Computed properties of In7N2P4As (R3m)

In7N2P4As was derived from Ga7N2P4As (R3m; itself made from GaP by substitution) by replacing Ga by In.

Method
r2SCAN: meta-GGA DFT (our DFT code), gave the structure
PBEsol: plane-wave DFT (our DFT code), relaxed for itself
MACE-MPA-0: machine-learned potential, relaxed for itself

Computing times, on virtual CPUs of a shared AMD EPYC server
Method | k-points | One run
r2SCAN (our DFT code) | 7×7×7 | 1.7 min on 2 CPUs
r2SCAN (VASP) | 7×7×7 | not given
PBEsol (our DFT code) | 7×7×7 | 2.2 min on 1 CPU
r2SCAN+D3(BJ)-ATM (our DFT code) | 7×7×7 | 1.8 min on 1 CPU
HSE06 (our DFT code) | 4×4×4 | 2.8 min on 4 CPUs
HISS (our DFT code) | 4×4×4 | 90 s on 4 CPUs
MACE-MPA-0 | n/a | under 1 s on 1 CPU
One run is the wall time to compute the 14-atom cell from scratch, at fixed geometry with those k-points, plus any analysis of its bands, orbitals and charges, which differs between methods.

The formation energy's elemental references include orthorhombic P. The hardness isn't simulated, but is estimated as 0.151 times the shear modulus, by Teter's empirical rule. In tests on known covalent crystals, that was typically within 20% of the measured hardness, and at times 50% off. It leaves out the hardening of real samples by alloying, dopants and other defects.

Structure
data_In7N2P4As
_symmetry_space_group_name_H-M 'R3m'
_symmetry_Int_Tables_number 160
_cell_length_a 4.014
_cell_length_b 4.014
_cell_length_c 69.38
_cell_angle_alpha 90
_cell_angle_beta 90
_cell_angle_gamma 120
loop_
_atom_site_label
_atom_site_fract_x
_atom_site_fract_y
_atom_site_fract_z
N1 0 0 0.4653
N2 0 0 0.6053
P1 0 0 0.0365
P2 0 0 0.7535
P3 0 0 0.1766
P4 0 0 0.8935
In1 0 0 0.0001
In2 0 0 0.717
In3 0 0 0.4341
In4 0 0 0.1399
In5 0 0 0.8569
In6 0 0 0.5739
In7 0 0 0.2796
As1 0 0 0.3177

Properties
Method | Formation energy (eV/atom) | Volume per atom (Å³) | Bulk modulus (GPa) | Vickers hardness estimate (GPa)
r2SCAN | −0.135 | 23.05 | n/a | n/a
PBEsol | 0.003 | 22.76 | 73 | 4.4
MACE-MPA-0 | −0.026 | 23.78 | 70 | 4.0

It has no band gap in r2SCAN.

Stability
At 0 K, r2SCAN finds no imaginary vibration at the zone centre.